Relaxed structures: Cd3Zn2S2Te3

One point defect at a time was put into Cd3Zn2S2Te3: Te-on-Zn antisite (next to 4 Te); Cd vacancy (site 1 of 3); Cd interstitial. The perfect cell has 30 atoms. Its lattice was held, and the atoms relaxed.

Cd3Zn2S2Te3 (Imm2), relaxed in r2SCAN+D3(BJ):
{"group": "Imm2", "cell": {"a": 4.301, "b": 4.302, "c": 30.049}, "sites": [["Cd", "2a", 0, 0, 0.2022], ["Cd", "2a", 0, 0, 0.8198], ["Cd", "2a", 0, 0, 0.9835], ["S", "2b", 0, 0.5, 0.3659], ["S", "2b", 0, 0.5, 0.9375], ["Te", "2b", 0, 0.5, 0.143], ["Te", "2b", 0, 0.5, 0.5426], ["Te", "2b", 0, 0.5, 0.761], ["Zn", "2a", 0, 0, 0.4017], ["Zn", "2a", 0, 0, 0.5927]]}

A neutral Te-on-Zn antisite (next to 4 Te) in Cd3Zn2S2Te3 (Imm2), 30-atom cell, relaxed in r2SCAN:
30
Lattice="4.3223 4.3236 0 8.6447 -4.3236 0 -2.1612 -2.1618 -15.1306" pbc="T T T"
Te 0.015 -2.203 -14.025
Te 8.645 -2.162 -13.955
Te 4.307 -2.121 -14.025
Zn 4.381 -4.256 -12.605
Zn -0.059 -0.068 -12.605
Te 4.322 0 -11.442
Te 6.484 -4.324 -10.938
Te 1.611 -0.059 -10.482
Te 7.034 0.059 -10.482
Cd 6.583 -2.297 -9.017
Cd 10.706 -2.027 -9.017
Cd 2.161 -2.162 -8.706
Te 4.455 -2.12 -7.195
Te 4.19 2.12 -7.195
Te 8.645 -2.162 -7.138
Cd 0.011 -0.036 -5.438
Cd 4.322 0 -5.392
Cd 8.634 0.036 -5.438
S 2.159 -0.018 -4.071
S 6.486 0.018 -4.071
S 10.806 0 -4.092
Zn 6.485 -2.164 -3.033
Zn 10.804 -2.16 -3.033
Zn 6.484 2.162 -3.005
S 4.332 -2.181 -1.988
S 8.645 -2.162 -2.002
S 4.313 2.181 -1.988
Cd 4.322 0 -0.653
Cd 8.661 -4.304 -0.615
Cd 8.629 -0.019 -0.615

A neutral Te-on-Zn antisite (next to 4 Te) in Cd3Zn2S2Te3 (Imm2), 30-atom cell, relaxed in PBEsol:
30
Lattice="4.2824 4.2835 0 8.5648 -4.2835 0 -2.1412 -2.1418 -15.0067" pbc="T T T"
Te 0.009 -2.251 -13.86
Te 8.565 -2.142 -13.865
Te 4.274 -2.033 -13.86
Zn 4.349 -4.21 -12.529
Zn -0.067 -0.074 -12.529
Te 4.282 0 -11.285
Te 6.424 -4.284 -10.856
Te 1.538 -0.067 -10.406
Te 7.027 0.067 -10.406
Cd 6.517 -2.262 -8.965
Cd 10.612 -2.022 -8.965
Cd 2.141 -2.142 -8.652
Te 4.417 -2.09 -7.15
Te 8.565 -2.142 -7.1
Te 4.147 2.09 -7.15
Cd 0.009 -0.038 -5.418
Cd 8.556 0.038 -5.418
Cd 4.282 0 -5.347
S 10.706 0 -4.07
S 2.13 -0.018 -4.043
S 6.435 0.018 -4.043
Zn 6.428 -2.146 -3.009
Zn 10.702 -2.138 -3.009
Zn 6.424 2.142 -2.974
S 4.296 -2.146 -1.954
S 8.565 -2.142 -1.964
S 4.269 2.146 -1.954
Cd 0.036 0.01 -0.605
Cd 4.282 0 -0.604
Cd 8.529 -0.01 -0.605

A neutral Cd vacancy (site 1 of 3) in Cd3Zn2S2Te3 (Imm2), 30-atom cell, relaxed in r2SCAN:
29
Lattice="4.3223 4.3236 0 8.6447 -4.3236 0 -2.1612 -2.1618 -15.1306" pbc="T T T"
Te 9.373 -2.198 -13.86
Te -0.728 -2.125 -13.86
Te 4.322 -2.162 -13.833
Zn 4.475 -4.395 -12.327
Zn 0 0 -12.283
Zn 4.17 0.072 -12.327
Te 6.484 0 -10.971
Te 6.528 -4.203 -10.708
Te 2.116 -0.121 -10.708
Cd 2.176 -2.32 -8.962
Cd 6.469 -2.004 -8.962
Cd 2.161 2.162 -9.047
Te 4.322 -2.162 -7.204
Te 8.661 -2.11 -7.242
Te 4.306 2.11 -7.242
Cd 0 0 -5.504
Cd 4.296 -0.012 -5.386
Cd 8.671 0.012 -5.386
S 2.121 -0.004 -4.06
S 10.846 0.004 -4.06
S 6.484 0 -4.029
Zn 6.653 -2.208 -2.962
Zn 6.314 2.208 -2.962
Zn 2.161 2.162 -2.853
S 4.322 -2.162 -1.953
S 8.698 -2.215 -1.782
S 4.269 2.215 -1.782
Cd 4.518 0.013 -0.76
Cd 8.449 -0.013 -0.76

A neutral Cd vacancy (site 1 of 3) in Cd3Zn2S2Te3 (Imm2), 30-atom cell, relaxed in PBEsol:
29
Lattice="4.2824 4.2835 0 8.5648 -4.2835 0 -2.1412 -2.1418 -15.0067" pbc="T T T"
Te -0.48 -2.134 -13.843
Te 4.282 -2.142 -13.759
Te 9.045 -2.15 -13.843
Zn 4.375 -4.339 -12.299
Zn 0 0 -12.344
Zn 4.19 0.056 -12.299
Te 6.424 0 -10.845
Te 6.47 -4.207 -10.712
Te 2.095 -0.076 -10.712
Cd 2.141 2.142 -9
Cd 2.138 -2.226 -8.929
Cd 6.427 -2.057 -8.929
Te 4.282 -2.142 -7.188
Te 8.587 -2.107 -7.195
Te 4.26 2.107 -7.195
Cd 0 0 -5.402
Cd 4.248 -0.016 -5.336
Cd 8.6 0.016 -5.336
S 2.11 -0.029 -4
S 6.424 0 -4.026
S 10.737 0.029 -4
Zn 6.559 -2.122 -2.862
Zn 6.289 2.122 -2.862
Zn 2.141 2.142 -2.795
S 4.282 -2.142 -1.854
S 8.617 -2.174 -1.72
S 4.231 2.174 -1.72
Cd 4.162 0.007 -0.549
Cd 8.685 -0.007 -0.549

A neutral Cd interstitial in Cd3Zn2S2Te3 (Imm2), 30-atom cell, relaxed in r2SCAN:
31
Lattice="4.3223 4.3236 0 8.6447 -4.3236 0 -2.1612 -2.1618 -15.1306" pbc="T T T"
Te 0.006 -2.066 -13.983
Te 4.317 -2.091 -13.987
Te 8.631 -2.121 -13.978
Zn 4.415 -4.265 -12.515
Zn 4.228 0.083 -12.512
Zn 8.655 -4.259 -12.415
Te 6.486 0.074 -11.107
Te 6.494 -4.461 -10.933
Te 2.162 0.279 -10.922
Cd 2.244 -2.095 -9.414
Cd 6.487 -2.089 -9.425
Cd 6.498 -4.702 -7.93
Cd 2.195 0.5 -7.9
Te 4.364 -2.11 -7.456
Te 8.502 -2.084 -7.344
Te 4.527 2.243 -7.348
Cd 4.315 0.022 -5.558
Cd 8.593 0.115 -5.529
Cd 8.627 -4.25 -5.442
S 2.17 0.082 -4.119
S 6.454 0.071 -4.144
S 10.762 0.059 -4.125
Zn 6.476 -2.09 -3.056
Zn 6.458 2.231 -3.054
Zn 10.793 -2.09 -3.031
S 4.307 -2.094 -2.016
S 8.624 -2.095 -1.993
S 4.314 2.24 -1.988
Cd 8.637 -4.25 -0.592
Cd 4.316 0.059 -0.622
Cd 8.641 0.08 -0.618

A neutral Cd interstitial in Cd3Zn2S2Te3 (Imm2), 30-atom cell, relaxed in PBEsol:
31
Lattice="4.2824 4.2835 0 8.5648 -4.2835 0 -2.1412 -2.1418 -15.0067" pbc="T T T"
Te 4.277 -2.072 -13.858
Te 8.548 -2.11 -13.853
Te 0.01 -2.04 -13.859
Zn 4.384 -4.231 -12.404
Zn 4.179 0.086 -12.402
Zn 8.572 -4.221 -12.292
Te 6.425 0.07 -11.023
Te 6.434 -4.483 -10.816
Te 2.14 0.331 -10.807
Cd 2.234 -2.057 -9.367
Cd 6.418 -2.094 -9.377
Cd 6.437 -4.654 -7.831
Cd 2.18 0.5 -7.815
Te 4.324 -2.085 -7.412
Te 8.41 -2.073 -7.307
Te 4.502 2.232 -7.31
Cd 4.27 0.03 -5.527
Cd 8.52 0.112 -5.504
Cd 8.546 -4.21 -5.408
S 2.15 0.083 -4.095
S 6.395 0.07 -4.132
S 10.66 0.058 -4.099
Zn 6.416 -2.067 -3.039
Zn 10.692 -2.071 -3.002
Zn 6.399 2.208 -3.038
S 4.268 -2.074 -1.995
S 8.542 -2.076 -1.965
S 4.276 2.218 -1.962
Cd 8.558 -4.211 -0.577
Cd 4.279 0.056 -0.611
Cd 8.559 0.083 -0.607

A neutral Cd interstitial in Cd3Zn2S2Te3 (Imm2), 30-atom cell, relaxed in r2SCAN+D3(BJ):
31
Lattice="4.3005 4.3018 0 8.601 -4.3018 0 -2.1503 -2.1509 -15.0245" pbc="T T T"
Te 0.009 -2.05 -13.886
Te 4.295 -2.08 -13.889
Te 8.585 -2.115 -13.88
Zn 4.399 -4.245 -12.428
Zn 4.198 0.086 -12.427
Zn 8.61 -4.238 -12.317
Te 6.452 0.073 -11.042
Te 6.459 -4.461 -10.844
Te 2.15 0.298 -10.833
Cd 2.24 -2.084 -9.36
Cd 6.462 -2.08 -9.369
Cd 6.471 -4.675 -7.854
Cd 2.187 0.497 -7.829
Te 4.348 -2.099 -7.409
Te 8.456 -2.073 -7.293
Te 4.518 2.232 -7.3
Cd 4.29 0.02 -5.521
Cd 8.544 0.119 -5.492
Cd 8.581 -4.231 -5.4
S 2.158 0.083 -4.086
S 6.418 0.07 -4.114
S 10.702 0.058 -4.093
Zn 6.442 -2.08 -3.039
Zn 10.736 -2.08 -3.008
Zn 6.423 2.22 -3.036
S 4.284 -2.084 -2.009
S 8.577 -2.086 -1.982
S 4.291 2.229 -1.978
Cd 8.594 -4.229 -0.589
Cd 4.295 0.057 -0.625
Cd 8.597 0.08 -0.619
